Relaxed structures: Au4Ga7Al

In Au4Ga7Al, every Au atom was replaced by Zn, Ag or Pt. Each began in the structure of Au4Ga7Al, and the atoms and the lattice relaxed within its symmetry.

Zn4Ga7Al (Amm2), held on the lattice of Au4Ga7Al, relaxed in PBEsol (GPAW):
{"group": "Amm2", "cell": {"a": 4.263, "b": 8.61, "c": 12.289}, "sites": [["Al", "2b", 0.5, 0, 0.626], ["Ga", "2b", 0.5, 0, 0.1251], ["Ga", "2b", 0.5, 0, 0.376], ["Ga", "2b", 0.5, 0, 0.8728], ["Ga", "4d", 0, 0.2473, 0.6251], ["Ga", "4d", 0, 0.2486, 0.8752], ["Zn", "2a", 0, 0, 0.0002], ["Zn", "2a", 0, 0, 0.4994], ["Zn", "4e", 0.5, 0.2492, 0.2499]]}
